Ag8SF6 (R-3)

The starting structure is a calculated one from the Alexandria database (agm006034971).

How was it computed?
The geometry is from HSE06 (VASP, 520 eV cutoff) under symmetry constraints. Single-point runs followed with TPSS (Quantum ESPRESSO). Values from r2SCAN (VASP) and the machine-learned potential PET-MAD-S 1.6 follow a separate relaxation.

Computing times, on virtual CPUs of a shared Intel Xeon server
Method | k-points | One run
HSE06 (VASP) | 2×2×2 | not given
r2SCAN (VASP) | 4×4×4 | not given
TPSS (Quantum ESPRESSO) | 4×4×4 | 4.4 min on 8 CPUs
MGGAC (VASP) | 4×4×4 | not given
B1WC (VASP) | 2×2×2 | not given
PET-MAD-S 1.6 | n/a | under 1 s on 1 CPU
One run is the wall time to compute the 15-atom cell from scratch, at fixed geometry with those k-points, plus any analysis of its bands, orbitals and charges, which differs between methods. Semilocal runs correct the energies, forces and stresses of HSE06 (VASP) for a coarse k-mesh, and a single run's time leaves them out.

The formation energy's elemental references include the S8 molecule. The HSE06 k-mesh is coarse, which can put its gap about 0.1 eV off.

Where are the atoms?
data_Ag8SF6
_symmetry_space_group_name_H-M 'R-3'
_symmetry_Int_Tables_number 148
_cell_length_a 9.379
_cell_length_b 9.379
_cell_length_c 9.824
_cell_angle_alpha 90
_cell_angle_beta 90
_cell_angle_gamma 120
loop_
_atom_site_label
_atom_site_fract_x
_atom_site_fract_y
_atom_site_fract_z
F1 0.3171 0.4157 0.0495
S1 0 0 0
Ag1 0 0 0.3484
Ag2 0.0323 0.2323 0.1388

What does the calculation predict?
Property | Method and value
Band gap (eV) | HSE06 gives 1.22, r2SCAN gives 0.31, TPSS gives 0.14
Formation energy (eV/atom) | HSE06 gives −0.906, r2SCAN gives −0.983, PET-MAD-S 1.6 gives −0.984
Volume per atom (Å³) | HSE06 gives 16.63, r2SCAN gives 15.90, PET-MAD-S 1.6 gives 16.05
Harmonic-mean electron mass (m_e) | r2SCAN gives 0.363
Harmonic-mean hole mass (m_e) | r2SCAN gives 1.23

In HSE06 the gap is indirect; the valence edge is mainly Ag d.

What is known of its stability?
At 0 K, PET-MAD-S 1.6 finds it unstable against strain.